Relaxed structures: HfNbN2

Films of HfNbN2 were cut with (010), (100) or (110) faces. Each has the bulk's composition, and bare surfaces. Indices refer to the conventional cell of the ordered crystal (Pbcm). On the hexagonal axes of the simpler crystal in which Nb and Hf aren't told apart, (010) is of the type {10-10}, (100) is of the type {11-20} and (110) is of the type {21-30}. The in-plane lattice was held at the bulk's, and all atoms relaxed.

The (010) surface of HfNbN2 (Pbcm), 10.5 Å film, relaxed in r2SCAN:
32
Lattice="5.5081 0 0 0 6.1144 0 0 0 22.6601" pbc="T T F"
Hf 4.131 0.772 6.654
Nb 4.131 3.798 6.786
N 2.763 2.298 7.343
N 5.5 2.298 7.343
N 2.768 5.335 7.319
N 5.494 5.335 7.319
Hf 1.377 0.759 8.149
Nb 1.377 3.795 8.17
Nb 4.131 2.292 9.204
Hf 4.131 5.349 9.183
N 0.005 0.775 10.002
N 2.749 0.775 10.002
N 0.01 3.804 10
N 2.744 3.804 10
Nb 1.377 2.316 10.819
Hf 1.377 5.335 10.854
Hf 4.131 0.78 11.807
Nb 4.131 3.798 11.841
N 2.764 2.31 12.66
N 5.498 2.31 12.66
N 2.759 5.339 12.658
N 5.503 5.339 12.658
Hf 1.377 0.766 13.477
Nb 1.377 3.822 13.456
Nb 4.131 2.319 14.49
Hf 4.131 5.356 14.511
N 0.014 0.78 15.341
N 2.74 0.78 15.341
N 0.009 3.817 15.317
N 2.745 3.817 15.317
Nb 1.377 2.316 15.874
Hf 1.377 5.342 16.006

The (010) surface of HfNbN2 (Pbcm), 10.5 Å film, relaxed in PBEsol:
32
Lattice="5.4588 0 0 0 6.0808 0 0 0 22.6601" pbc="T T F"
Hf 4.094 0.765 6.669
Nb 4.094 3.78 6.8
N 2.737 5.303 7.339
N 5.452 5.303 7.339
N 2.736 2.286 7.367
N 5.452 2.286 7.367
Hf 1.365 0.758 8.17
Nb 1.365 3.78 8.178
Nb 4.094 2.282 9.205
Hf 4.094 5.318 9.193
N 0.005 0.779 10.01
N 2.724 0.779 10.01
N 0.01 3.777 10.01
N 2.72 3.777 10.01
Nb 1.365 2.301 10.833
Hf 1.365 5.307 10.858
Hf 4.094 0.774 11.802
Nb 4.094 3.78 11.827
N 2.734 5.301 12.65
N 5.454 5.301 12.65
N 2.739 2.304 12.651
N 5.449 2.304 12.651
Hf 1.365 0.763 13.468
Nb 1.365 3.799 13.455
Nb 4.094 2.301 14.482
Hf 4.094 5.323 14.49
N 0.007 0.778 15.321
N 2.722 0.778 15.321
N 0.007 3.794 15.293
N 2.723 3.794 15.293
Nb 1.365 2.301 15.86
Hf 1.365 5.316 15.991

The (100) surface of HfNbN2 (Pbcm), 12.2 Å film, relaxed in r2SCAN:
32
Lattice="5.288 0 0 0 5.5081 0 0 0 23.6086" pbc="T T F"
Hf 2.847 1.377 6.507
Hf 5.085 4.131 6.507
N 1.322 0 6.643
N 1.322 2.754 6.643
N 3.966 0 7.904
N 3.966 2.754 7.904
Nb 0.418 1.377 8.034
Nb 2.226 4.131 8.034
N 1.322 0 9.511
Nb 3.105 1.377 9.475
N 1.322 2.754 9.511
Nb 4.827 4.131 9.475
N 3.966 0 11.023
Hf 0.423 1.377 11.019
N 3.966 2.754 11.023
Hf 2.221 4.131 11.019
N 1.322 0 12.585
Hf 3.067 1.377 12.59
N 1.322 2.754 12.585
Hf 4.865 4.131 12.59
N 3.966 0 14.097
Nb 0.461 1.377 14.134
N 3.966 2.754 14.097
Nb 2.183 4.131 14.134
Nb 3.062 1.377 15.574
Nb 4.87 4.131 15.574
N 1.322 0 15.704
N 1.322 2.754 15.704
N 3.966 0 16.965
N 3.966 2.754 16.965
Hf 0.203 1.377 17.102
Hf 2.441 4.131 17.102

The (100) surface of HfNbN2 (Pbcm), 12.2 Å film, relaxed in PBEsol:
32
Lattice="5.2609 0 0 0 5.4588 0 0 0 23.6086" pbc="T T F"
Hf 2.851 1.365 6.529
Hf 5.041 4.094 6.529
N 1.315 0 6.661
N 1.315 2.729 6.661
N 3.946 0 7.949
N 3.946 2.729 7.949
Nb 0.405 1.365 8.044
Nb 2.226 4.094 8.044
N 1.315 0 9.513
Nb 3.081 1.365 9.49
N 1.315 2.729 9.513
Nb 4.811 4.094 9.49
N 3.946 0 11.019
Hf 0.426 1.365 11.025
N 3.946 2.729 11.019
Hf 2.205 4.094 11.025
N 1.315 0 12.589
Hf 3.056 1.365 12.584
N 1.315 2.729 12.589
Hf 4.835 4.094 12.584
N 3.946 0 14.095
Nb 0.45 1.365 14.118
N 3.946 2.729 14.095
Nb 2.18 4.094 14.118
Nb 3.035 1.365 15.565
Nb 4.856 4.094 15.565
N 1.315 0 15.66
N 1.315 2.729 15.66
N 3.946 0 16.947
N 3.946 2.729 16.947
Hf 0.22 1.365 17.08
Hf 2.41 4.094 17.08

The (110) surface of HfNbN2 (Pbcm), 8.0 Å film, relaxed in r2SCAN:
32
Lattice="8.0838 0 0 0 5.5081 0 0 0 20.5931" pbc="T T F"
Hf 7.386 1.377 6.66
N 0.803 2.795 6.96
N 0.803 5.467 6.96
Nb 2.269 4.131 7.216
Hf 4.483 1.377 7.546
N 6.108 0.015 7.773
N 6.108 2.739 7.773
Nb 7.71 4.131 8.168
Nb 1.46 1.377 8.458
N 3.177 2.761 8.718
N 3.177 5.501 8.718
Hf 4.925 4.131 9.046
Nb 6.706 1.377 9.536
N 0.291 0.007 9.82
N 0.291 2.747 9.82
Hf 2.003 4.131 10.149
Hf 3.783 1.377 10.444
N 5.494 2.762 10.773
N 5.494 5.501 10.773
Nb 7.164 4.131 11.057
Hf 0.861 1.377 11.547
N 2.609 0.007 11.875
N 2.609 2.747 11.875
Nb 4.325 4.131 12.135
Nb 6.159 1.377 12.425
N 7.761 2.77 12.82
N 7.761 5.493 12.82
Hf 1.302 4.131 13.047
Nb 3.517 1.377 13.377
N 4.982 0.041 13.633
N 4.982 2.713 13.633
Hf 6.484 4.131 13.933

The (110) surface of HfNbN2 (Pbcm), 8.0 Å film, relaxed in PBEsol:
32
Lattice="8.0407 0 0 0 5.4588 0 0 0 20.5931" pbc="T T F"
Hf 7.341 1.365 6.66
N 0.809 2.768 6.971
N 0.809 5.42 6.971
Nb 2.287 4.094 7.236
Hf 4.443 1.365 7.542
N 6.083 0.017 7.787
N 6.083 2.712 7.787
Nb 7.68 4.094 8.178
Nb 1.451 1.365 8.468
N 3.152 2.733 8.739
N 3.152 5.456 8.739
Hf 4.898 4.094 9.04
Nb 6.667 1.365 9.529
N 0.285 0.008 9.82
N 0.285 2.721 9.82
Hf 1.994 4.094 10.148
Hf 3.76 1.365 10.445
N 5.47 2.738 10.773
N 5.47 5.45 10.773
Nb 7.128 4.094 11.064
Hf 0.857 1.365 11.553
N 2.602 0.003 11.854
N 2.602 2.726 11.854
Nb 4.304 4.094 12.125
Nb 6.115 1.365 12.415
N 7.713 2.747 12.806
N 7.713 5.442 12.806
Hf 1.312 4.094 13.051
Nb 3.468 1.365 13.357
N 4.946 0.039 13.622
N 4.946 2.691 13.622
Hf 6.455 4.094 13.933
